SrMgBi4O8 (Cm)

SrMgBi4O8 was derived from SrBi2O4 (C2/m) by replacing 50% of the Sr by Ba in an ordered pattern, then replacing Ba by Mg.

VASP relaxed the cell in r2SCAN+D3(BJ), with PBE PAW potentials (O, Mg, Sr_sv, Bi_d), a 520 eV cutoff, Gaussian smearing of 0.02 eV. A copy was also relaxed with the hybrid HSE06+D3 (VASP).

Computing times, on virtual CPUs of a shared Intel Xeon server
Method | k-points | One run
r2SCAN+D3(BJ) (VASP) | 5×4×5 | not given
r2SCAN+D3(BJ) (GPAW) | 5×4×5 | 45 min on 8 CPUs
r2SCAN (VASP) | 5×4×5 | not given
TASK (VASP) | 5×4×5 | not given
HSE06+D3 (VASP) | 3×2×3 | not given
RS-DDH (VASP) | 3×2×3 | not given
One run is the wall time to compute the 14-atom cell from scratch, at fixed geometry with those k-points, plus any analysis of its bands, orbitals and charges, which differs between methods. One run of RS-DDH (VASP) leaves out the run for its permittivity. Semilocal runs correct the energies, forces and stresses of HSE06+D3 (VASP) for a coarse k-mesh, and a single run's time leaves them out.

An atom moved by 1.0 Å as the cell relaxed, so its bonds may not be those that it was built with. A machine-learned potential finds that this structure, once disturbed, distorts and gains at least 25 meV per atom. Spin-orbit coupling is left out of the properties listed below, though the crystal holds Bi. HSE06+D3 (VASP): In tests on layered crystals, this functional mostly had a layer's own lattice within 1%, but put the layers 2 to 3% too far apart. The HSE06+D3 k-mesh is coarse, which can put its gap about 0.1 eV off.

Monoclinic, Cm (No. 8), with a = 19.038 Å, b = 4.340 Å, c = 5.702 Å, β = 94.6°
O 2a (0.0671, 0, 0.150), 2a (0.9050, 0, 0.825), 2a (0.2166, 0, 0.909), 2a (0.7944, 0, 0.183), 2a (0.3256, 0, 0.537), 2a (0.6617, 0, 0.462), 2a (0.3841, 0, 0.075), 2a (0.6028, 0, 0.926)
Mg 2a (0.2779, 0, 0.203)
Sr 2a (0.7615, 0, 0.723)
Bi 2a (0.1108, 0, 0.808), 2a (0.9017, 0, 0.203), 2a (0.4218, 0, 0.726), 2a (0.5690, 0, 0.270)

Property | r2SCAN+D3(BJ) | HSE06+D3
Band gap (eV) | 2.39 | 3.00
Formation energy (eV/atom) | −1.785 | n/a
Volume per atom (Å³) | 16.77 | 17.08
Harmonic-mean electron mass (m_e) | 0.631 | n/a

In r2SCAN+D3(BJ) the gap is indirect; the valence edge is mainly O p; the conduction edge is mainly Bi p and O p.

At 0 K, the machine-learned potential MACE-MPA-0+D3(BJ) finds it unstable, with imaginary vibration at the zone centre (down to 27i cm⁻¹).